Crystal record: GdCo6Ni3As5 (P63/mmc)

The starting structure is that of BaNi9As5 (P63/mmc), with Ba replaced by Gd, and the Ni on one of its sites replaced by Co.

VASP relaxed the atoms and the lattice in PBE+U, with PBE PAW potentials (Co, Ni_pv, As, Gd), a 520 eV cutoff, Gaussian smearing of 0.1 eV, U = 6 eV on Gd f and 5×5×3 k-points along the computed cell's own vectors. The spins are collinear and spin–orbit coupling is left out, so no moment has an orbital part. An atom's moment is the part within a sphere round it, so the atoms' moments needn't add up to the cell's. In a test, a search of spin orders like the one below ended with antiparallel spins for three in four known antiferromagnets, and with parallel ones for seven in eight ferromagnets.

Computing times, on virtual CPUs of a shared server
Method | k-points | Work | Runs | Total CPU time
PBE+U (VASP) | 5×5×3 | 1 cell of 30 atoms, relaxed | 6 | 30 h
A total includes any relaxation, mostly from another method's geometry, and further runs for band edges, spin states, other properties or references, whose cells and meshes can differ.

The PBE+U formation energy is against the pure elements, each relaxed by the same method, and has no fitted corrections. In a test on known compounds, such values lay typically 0.05 eV per atom from measured enthalpies, and over 0.18 in one case of ten. It doesn't show whether the crystal is stable against other compounds.

Net spin moment of the 30-atom cell: PBE+U gives 18.43 μB
Formation energy: PBE+U gives −0.301 eV/atom
Volume: PBE+U gives 14.24 Å³ per atom

In PBE+U the state given has parallel spins, and no gap or one of under 0.1 eV. Its spins started with sizes of 2.5 μB on Co, 1.5 μB on Ni and 7 μB on Gd. The crystal was first relaxed from a start with the spin of Gd opposed to those of the 3d metals, and two other patterns of signs were then tried at that geometry. The lower lay 27 meV per atom of Gd below the first state, so it was relaxed in its turn and is the one given. The first had antiparallel spins that don't cancel, with a net moment of 9.76 μB for this cell. An order that wasn't tried may lie lower. The relaxation kept the symmetry of the atoms and their starting spins. Any distortions of under 0.02 Å were then averaged out.

The crystal is hexagonal, P63/mmc (No. 194), with a = 6.910 Å, c = 10.329 Å. These and the sites are of the conventional cell, and the computed one has 30 atoms.

Element | Site | Position | Spin moment in PBE+U (μB)
Co | 12k | 0.5350, 0.0699, 0.1150 | 0.29
Ni | 6h | 0.2068, 0.4136, 1/4 | 0.12
As | 6h | 0.3302, 0.1651, 1/4 | −0.01
As | 4f | 1/3, 2/3, 0.0572 | −0.01
Gd | 2a | 0, 0, 0 | 6.94